BiAl3O6 (R3)

BiAl3O6 was built from GaAl3O6 (R3; itself made from Al2O3 by substitution) by replacing Ga by Bi.

How was it computed?
Structure relaxed by PBE in our DFT code. Also run on that structure: the hybrid PBE0 (VASP). Relaxed separately: the machine-learned potential MACE-MPA-0.

Computing times, on virtual CPUs of a shared Intel Xeon (Granite Rapids) server
Method | k-points | One run
PBE (our DFT code) | 6×6×6 | 71 s on 1 CPU
r2SCAN (our DFT code) | 6×6×6 | 32 s on 1 CPU
PBE0 (VASP) | 3×3×3 | not given
MACE-MPA-0 | n/a | under 1 s on 1 CPU
One run is the wall time to compute the 10-atom cell from scratch, at fixed geometry with those k-points, plus any analysis of its bands, orbitals and charges, which differs between methods.

The PBE0 k-mesh misses a band edge, which was reached by a step of 0.51 eV along the PBE bands. Spin-orbit coupling is left out of the properties listed below, though the crystal holds Bi.

Where are the atoms?
The crystal is trigonal (R3). Its primitive cell in JSON:
{"lattice_angstrom": [[-1.4817, 2.5664, -4.5165], [2.9634, 0.0, -4.5165], [-1.4817, -2.5664, -4.5165]], "species": ["O", "O", "O", "O", "O", "O", "Al", "Al", "Al", "Bi"], "fractional": [[0.2384, 0.9477, 0.5904], [0.5269, 0.6605, 0.0626], [0.5904, 0.2384, 0.9477], [0.9477, 0.5904, 0.2384], [0.0626, 0.5269, 0.6605], [0.6605, 0.0626, 0.5269], [0.3463, 0.3463, 0.3463], [0.8559, 0.8559, 0.8559], [0.6518, 0.6518, 0.6518], [0.1195, 0.1195, 0.1195]]}

What does the calculation predict?
Property | PBE | PBE0 | MACE-MPA-0
Band gap (eV) | 2.73 | 4.57 | n/a
Formation energy (eV/atom) | −2.390 | n/a | −2.587
Volume per atom (Å³) | 10.30 | n/a | 10.32
Bulk modulus (GPa) | 172 | n/a | 171

In PBE the gap is indirect; the valence edge is mainly O p; the conduction edge is mainly Bi p.

What is known of its stability?
At 0 K, PBE finds no imaginary vibration at the zone centre.